BaSrGe2 (Pmc21)

The starting structure is a calculated one from the Alexandria database (agm003628048).

How was it computed?
The geometry is from r2SCAN (our DFT code, 500 eV cutoff) under symmetry constraints. Single-point runs followed with the hybrid HSE06 (our DFT code). Values from PBEsol (our DFT code) and the machine-learned potential PET-MAD-S 1.6 follow a separate relaxation.

Computing times, on virtual CPUs of a shared AMD EPYC server
Method | k-points | One run
r2SCAN (our DFT code) | 10×6×4 | 2.9 min on 1 CPU
r2SCAN (VASP) | 10×6×4 | not given
PBEsol (our DFT code) | 10×6×4 | 79 s on 1 CPU
v2-sregTM (VASP) | 10×6×4 | not given
r2SCAN+D3(BJ)-ATM (our DFT code) | 10×6×4 | 1.7 min on 1 CPU
HSE06 (our DFT code) | 10×6×4 | 4.1 min on 8 CPUs
PET-MAD-S 1.6 | n/a | under 1 s on 1 CPU
One run is the wall time to compute the 8-atom cell from scratch, at fixed geometry with those k-points, plus any analysis of its bands, orbitals and charges, which differs between methods.

HSE06 tends to make a metal's bands too wide and its moments too large, so a GGA is often nearer to measurement. The density of states is a broadened average over interpolated bands, and can be 20% or more from the value at the Fermi level itself.

Where are the atoms?
The crystal is orthorhombic (Pmc21). Its primitive cell in POSCAR format:
BaSrGe2
1.0
4.2322 0 0
0 -6.3263 0
0 0 -9.1952
Ge Sr Ba
4 2 2
Direct
0 0.6256 0.3506
0 0.3744 0.8506
0.5 0.8555 0.2899
0.5 0.1445 0.7899
0.5 0.6378 0.6339
0.5 0.3622 0.1339
0 0.8608 0.0006
0 0.1392 0.5006

What does the calculation predict?
Property | r2SCAN | HSE06 | PBEsol | PET-MAD-S 1.6
Formation energy (eV/atom) | −0.693 | n/a | −0.641 | −0.715
Volume per atom (Å³) | 30.77 | n/a | 29.61 | 30.99
Bulk modulus (GPa) | n/a | n/a | 39 | 38
Density of states at E_F (states/eV per atom) | 0.28 | 0.21 | 0.33 | n/a
Shear modulus (GPa) | n/a | n/a | 26 | 27
Debye temperature from elasticity (K) | n/a | n/a | 240 | 244
Highest phonon at Γ (cm⁻¹) | n/a | n/a | 196 | 190

It has no band gap in r2SCAN. It has none in HSE06 either.

What is known of its stability?
At 0 K, PBEsol finds no imaginary vibration at the zone centre.